Relaxed structures: Zn6S5Se

One point defect at a time was put into Zn6S5Se: S vacancy (site 2 of 3); S vacancy (site 3 of 3). The perfect cell has 36 atoms. Its lattice was held, and the atoms relaxed.

Zn6S5Se (C2), relaxed in r2SCAN+D4:
{"group": "C2", "cell": {"a": 12.106, "b": 5.414, "c": 7.658, "beta": 108.43}, "sites": [["S", "2b", 0, 0.9171, 0.5], ["S", "4c", 0.1666, 0.4165, 0.8306], ["S", "4c", 0.168, 0.4161, 0.3367], ["Se", "2a", 0, 0.9177, 0], ["Zn", "4c", 0.0009, 0.6585, 0.2578], ["Zn", "4c", 0.1669, 0.1644, 0.5829], ["Zn", "4c", 0.1722, 0.1772, 0.0865]]}

A neutral S vacancy (site 2 of 3) in Zn6S5Se (C2), 36-atom cell, relaxed in HSE06:
35
Lattice="3.67 -2.7352 7.3402 -2.4456 5.4703 7.3397 -6.1156 -8.2055 -0.0005" pbc="T T T"
S -2.499 -3.294 1.097
Zn -0.666 -1.952 1.734
S -4.896 -5.919 2.431
Zn -3.135 -4.443 3.052
Se -1.199 -0.471 3.629
Zn -5.389 -7.288 4.325
S -3.535 -8.644 4.926
S -3.752 -3.093 4.907
Zn -1.827 3.584 5.506
Zn -1.456 -7.495 5.56
Zn -1.855 -1.865 5.551
S -6.092 -5.946 6.116
S 0.015 -3.169 6.148
Zn -4.619 0.701 6.475
Zn -4.229 -4.603 6.656
Zn 1.83 -1.783 6.714
S -2.369 -5.984 7.266
S -2.56 -0.417 7.263
S -2.47 4.988 7.313
Zn -0.674 0.892 7.912
Zn -0.613 -4.566 7.975
Zn -6.823 -2.088 8.249
S -4.858 -3.223 8.516
S 1.211 -0.407 8.527
Zn -3.048 -7.261 9.112
Zn -3.029 -1.8 9.091
S -1.214 2.29 9.745
S -1.232 -3.155 9.784
Zn 0.569 -1.75 10.347
Zn -5.522 -4.544 10.397
Se -3.675 -0.429 11.016
Se -3.566 -5.828 11.065
Zn -1.772 0.986 11.631
Zn -1.86 -4.105 11.935
S -0.018 -0.459 12.227

A neutral S vacancy (site 2 of 3) in Zn6S5Se (C2), 36-atom cell, relaxed in PBEsol:
35
Lattice="3.6236 -2.7007 7.2483 -2.4154 5.4014 7.2482 -6.039 -8.102 -0.0001" pbc="T T T"
S -2.469 -3.262 1.075
Zn -0.658 -1.93 1.703
S -4.835 -5.84 2.397
Zn -3.105 -4.379 3.019
Se -1.18 -0.467 3.583
Zn -5.304 -7.199 4.266
S -3.722 -3.039 4.847
S -3.466 -8.528 4.87
Zn -1.809 3.534 5.435
Zn -1.368 -7.444 5.506
Zn -1.835 -1.842 5.487
S -6.016 -5.874 6.035
S 0.011 -3.127 6.08
Zn -4.598 0.675 6.383
Zn -4.168 -4.554 6.568
Zn 1.808 -1.755 6.627
S -2.327 -5.921 7.159
S -2.547 -0.404 7.167
S -2.442 4.926 7.215
Zn -0.675 0.88 7.809
Zn -0.611 -4.509 7.885
Zn -6.73 -2.055 8.13
S -4.787 -3.186 8.402
S 1.191 -0.397 8.422
Zn -3.01 -7.164 8.993
Zn -2.993 -1.772 8.978
S -1.2 2.261 9.623
S -1.222 -3.118 9.675
Zn 0.56 -1.726 10.219
Zn -5.46 -4.478 10.263
Se -3.515 -5.744 10.93
Se -3.638 -0.429 10.893
Zn -1.756 0.978 11.489
Zn -1.852 -4.025 11.819
S -0.028 -0.46 12.081

A neutral S vacancy (site 2 of 3) in Zn6S5Se (C2), 36-atom cell, relaxed in r2SCAN:
35
Lattice="3.645 -2.7168 7.2924 -2.4305 5.4336 7.2927 -6.0755 -8.1504 0.0002" pbc="T T T"
S -2.485 -3.279 1.083
Zn -0.665 -1.944 1.718
S -4.865 -5.878 2.414
Zn -3.12 -4.408 3.035
Se -1.188 -0.47 3.605
Zn -5.344 -7.242 4.298
S -3.496 -8.582 4.898
S -3.736 -3.064 4.876
Zn -1.392 -7.471 5.531
Zn -1.844 -1.852 5.519
Zn -1.818 3.557 5.469
S -6.052 -5.907 6.075
S 0.014 -3.145 6.113
Zn -4.623 0.679 6.415
Zn -4.196 -4.577 6.609
Zn 1.819 -1.766 6.668
S -2.347 -5.951 7.21
S -2.556 -0.409 7.212
S -2.456 4.954 7.264
Zn -0.613 -4.535 7.929
Zn -0.678 0.886 7.858
Zn -6.782 -2.085 8.206
S -4.823 -3.203 8.458
S 1.199 -0.4 8.472
Zn -3.011 -1.782 9.031
Zn -3.029 -7.207 9.051
S -1.227 -3.133 9.726
S -1.208 2.276 9.682
Zn -5.489 -4.511 10.331
Zn 0.565 -1.736 10.28
Se -3.54 -5.783 10.997
Se -3.655 -0.427 10.951
Zn -1.764 0.983 11.557
Zn -1.86 -4.05 11.881
S -0.024 -0.458 12.151

A neutral S vacancy (site 2 of 3) in Zn6S5Se (C2), 36-atom cell, relaxed in r2SCAN+D4:
35
Lattice="3.6319 -2.707 7.2653 -2.4212 5.4139 7.2652 -6.0531 -8.1209 -0.0001" pbc="T T T"
S -2.476 -3.268 1.079
Zn -0.661 -1.935 1.707
S -4.845 -5.855 2.4
Zn -3.109 -4.39 3.026
Se -1.181 -0.467 3.59
Zn -5.318 -7.215 4.277
S -3.476 -8.548 4.88
S -3.726 -3.048 4.858
Zn -1.813 3.541 5.448
Zn -1.367 -7.46 5.519
Zn -1.838 -1.844 5.498
S -6.029 -5.887 6.05
S 0.012 -3.133 6.093
Zn -4.616 0.673 6.396
Zn -4.176 -4.564 6.582
Zn 1.812 -1.757 6.642
S -2.334 -5.933 7.178
S -2.552 -0.405 7.184
S -2.446 4.939 7.232
Zn -0.678 0.883 7.827
Zn -0.613 -4.518 7.904
Zn -6.749 -2.065 8.156
S -4.802 -3.191 8.421
S 1.193 -0.398 8.442
Zn -3.018 -7.18 9.016
Zn -2.999 -1.774 9
S -1.203 2.268 9.646
S -1.225 -3.124 9.696
Zn 0.563 -1.73 10.243
Zn -5.47 -4.49 10.288
Se -3.645 -0.429 10.917
Se -3.526 -5.761 10.955
Zn -1.759 0.98 11.515
Zn -1.859 -4.038 11.847
S -0.027 -0.46 12.11

A neutral S vacancy (site 3 of 3) in Zn6S5Se (C2), 36-atom cell, relaxed in HSE06:
35
Lattice="3.67 -2.7352 7.3402 -2.4456 5.4703 7.3397 -6.1156 -8.2055 -0.0005" pbc="T T T"
S -2.451 -3.214 1.234
Zn -0.642 -1.836 1.876
S -4.876 -5.957 2.449
Zn -3.072 -4.551 3.099
Se -1.298 -0.539 3.873
Zn -5.496 -7.301 4.287
S -3.679 -8.677 4.9
S -3.645 -3.19 4.926
Zn -1.833 -7.325 5.438
Zn -1.862 3.615 5.603
S -6.125 -5.955 6.138
S -0.029 -3.195 6.141
Zn -2.028 -1.717 6.105
Zn -4.571 1.07 6.643
Zn -4.283 -4.563 6.707
Zn 1.81 -1.878 6.702
S -2.428 -5.956 7.284
S -2.464 5.007 7.395
Zn -0.605 -4.564 7.953
Zn -6.7 -1.868 7.973
Zn -0.34 1.053 8.066
S -4.854 -3.184 8.512
Zn -2.856 -1.7 8.567
S 1.244 -0.515 8.567
Zn -2.999 -7.353 9.097
S -1.241 -3.187 9.731
S -1.219 2.294 9.788
Zn -5.509 -4.469 10.354
Zn 0.556 -1.859 10.404
Se -3.59 -0.532 10.806
Se -3.668 -5.955 11.007
Zn -1.741 -4.539 11.588
Zn -1.853 0.961 11.646
S -0.012 -0.456 12.25
S -2.461 -3.24 13.449

A neutral S vacancy (site 3 of 3) in Zn6S5Se (C2), 36-atom cell, relaxed in PBEsol:
35
Lattice="3.6236 -2.7007 7.2483 -2.4154 5.4014 7.2482 -6.039 -8.102 -0.0001" pbc="T T T"
S -2.418 -3.178 1.22
Zn -0.633 -1.821 1.86
S -4.814 -5.875 2.419
Zn -3.035 -4.482 3.066
Se -1.288 -0.533 3.835
Zn -5.424 -7.202 4.235
S -3.631 -8.569 4.837
S -3.591 -3.133 4.875
Zn -1.799 -7.238 5.371
Zn -1.839 3.566 5.537
Zn -2.006 -1.667 6.032
S -6.052 -5.883 6.065
S -0.048 -3.139 6.064
Zn -4.235 -4.51 6.626
Zn 1.788 -1.856 6.617
Zn -4.453 1.004 6.584
S -2.397 -5.879 7.185
S -2.435 4.943 7.31
Zn -0.593 -4.514 7.848
Zn -6.617 -1.845 7.875
Zn -0.393 0.993 7.948
S -4.775 -3.128 8.406
Zn -2.819 -1.65 8.454
S 1.223 -0.513 8.456
Zn -2.971 -7.261 8.973
S -1.238 -3.134 9.594
S -1.204 2.258 9.667
Zn -5.443 -4.413 10.215
Zn 0.543 -1.827 10.273
Se -3.542 -0.528 10.663
Se -3.621 -5.88 10.868
Zn -1.72 -4.473 11.438
Zn -1.827 0.951 11.513
S -0.012 -0.454 12.104
S -2.426 -3.206 13.283

A neutral S vacancy (site 3 of 3) in Zn6S5Se (C2), 36-atom cell, relaxed in r2SCAN:
35
Lattice="3.645 -2.7168 7.2924 -2.4305 5.4336 7.2927 -6.0755 -8.1504 0.0002" pbc="T T T"
S -2.435 -3.194 1.228
Zn -0.639 -1.825 1.869
S -4.844 -5.915 2.434
Zn -3.052 -4.517 3.083
Se -1.294 -0.536 3.856
Zn -5.46 -7.251 4.26
S -3.654 -8.621 4.868
S -3.617 -3.165 4.899
Zn -1.817 -7.279 5.4
Zn -1.85 3.59 5.57
S -6.087 -5.917 6.101
S -0.037 -3.169 6.101
Zn -2.02 -1.69 6.082
Zn -4.532 1.053 6.606
Zn -4.258 -4.536 6.665
Zn 1.798 -1.868 6.657
S -2.412 -5.918 7.233
S -2.449 4.973 7.352
Zn -0.601 -4.537 7.9
Zn -6.656 -1.857 7.923
Zn -0.352 1.033 8.011
S -4.815 -3.158 8.457
Zn -2.832 -1.674 8.495
S 1.233 -0.515 8.51
Zn -2.983 -7.305 9.034
S -1.239 -3.162 9.663
S -1.213 2.277 9.725
Zn -5.474 -4.438 10.283
Zn 0.548 -1.846 10.337
Se -3.565 -0.53 10.73
Se -3.644 -5.916 10.936
Zn -1.729 -4.507 11.511
Zn -1.843 0.956 11.575
S -0.013 -0.453 12.173
S -2.444 -3.222 13.363

A neutral S vacancy (site 3 of 3) in Zn6S5Se (C2), 36-atom cell, relaxed in r2SCAN+D4:
35
Lattice="3.6319 -2.707 7.2653 -2.4212 5.4139 7.2652 -6.0531 -8.1209 -0.0001" pbc="T T T"
S -2.423 -3.186 1.222
Zn -0.635 -1.823 1.866
S -4.826 -5.889 2.425
Zn -3.042 -4.492 3.075
Se -1.289 -0.53 3.84
Zn -5.435 -7.218 4.245
S -3.639 -8.591 4.847
S -3.6 -3.142 4.887
Zn -1.804 -7.257 5.38
Zn -1.842 3.576 5.55
S -6.067 -5.9 6.082
S -0.045 -3.149 6.078
Zn -2.009 -1.661 6.051
Zn -4.244 -4.522 6.642
Zn 1.793 -1.861 6.632
Zn -4.472 1.014 6.597
S -2.403 -5.897 7.202
S -2.44 4.954 7.328
Zn -0.597 -4.524 7.867
Zn -6.631 -1.85 7.894
Zn -0.401 0.989 7.964
S -4.787 -3.137 8.425
Zn -2.822 -1.644 8.471
S 1.222 -0.514 8.475
Zn -2.979 -7.279 8.995
S -1.24 -3.144 9.619
S -1.207 2.261 9.685
Zn -5.453 -4.424 10.238
Zn 0.543 -1.834 10.297
Se -3.551 -0.525 10.692
Se -3.63 -5.895 10.893
Zn -1.724 -4.487 11.464
Zn -1.831 0.955 11.538
S -0.011 -0.455 12.134
S -2.428 -3.212 13.315
